Relaxed structures: Ga4Al2N3P3

In Ga4Al2N3P3, one Ga atom in 12 (site 1 of 4) was replaced by Si or Cd. All runs used one cell of 36 atoms, in which the atoms and the lattice relaxed.

Si substituting for Ga (site 1 of 4) in Ga4Al2N3P3 (P3m1), 1 in 12, relaxed in PBEsol (VASP):
{"group": "P31m", "cell": {"a": 6.074, "c": 17.341}, "sites": [["Al", "3c", 0, 0.6657, 0.6271], ["Al", "3c", 0, 0.6733, 0.0114], ["Ga", "1a", 0, 0, 0.4904], ["Ga", "1a", 0, 0, 0.816], ["Ga", "2b", "1/3", "2/3", 0.2069], ["Ga", "2b", "1/3", "2/3", 0.4895], ["Ga", "2b", "1/3", "2/3", 0.8217], ["Ga", "3c", 0, 0.6612, 0.3477], ["N", "1a", 0, 0, 0.3096], ["N", "1a", 0, 0, 0.6028], ["N", "2b", "1/3", "2/3", 0.3182], ["N", "2b", "1/3", "2/3", 0.6019], ["N", "3c", 0, 0.669, 0.4602], ["P", "1a", 0, 0, 0.9509], ["P", "2b", "1/3", "2/3", 0.9572], ["P", "3c", 0, 0.6627, 0.7647], ["P", "3c", 0, 0.6785, 0.1496], ["Si", "1a", 0, 0, 0.208]]}

Cd substituting for Ga (site 1 of 4) in Ga4Al2N3P3 (P3m1), 1 in 12, spin-polarized, relaxed in PBEsol (VASP):
{"group": "P31m", "cell": {"a": 6.046, "c": 17.535}, "sites": [["Al", "3c", 0, 0.6605, 0.0097], ["Al", "3c", 0, 0.6685, 0.6261], ["Cd", "1a", 0, 0, 0.2102], ["Ga", "1a", 0, 0, 0.487], ["Ga", "1a", 0, 0, 0.8234], ["Ga", "2b", "1/3", "2/3", 0.2058], ["Ga", "2b", "1/3", "2/3", 0.4922], ["Ga", "2b", "1/3", "2/3", 0.8177], ["Ga", "3c", 0, 0.6652, 0.3514], ["N", "1a", 0, 0, 0.3361], ["N", "1a", 0, 0, 0.5996], ["N", "2b", "1/3", "2/3", 0.3176], ["N", "2b", "1/3", "2/3", 0.6032], ["N", "3c", 0, 0.659, 0.4631], ["P", "1a", 0, 0, 0.9556], ["P", "2b", "1/3", "2/3", 0.9496], ["P", "3c", 0, 0.6505, 0.1426], ["P", "3c", 0, 0.6713, 0.7624]]}
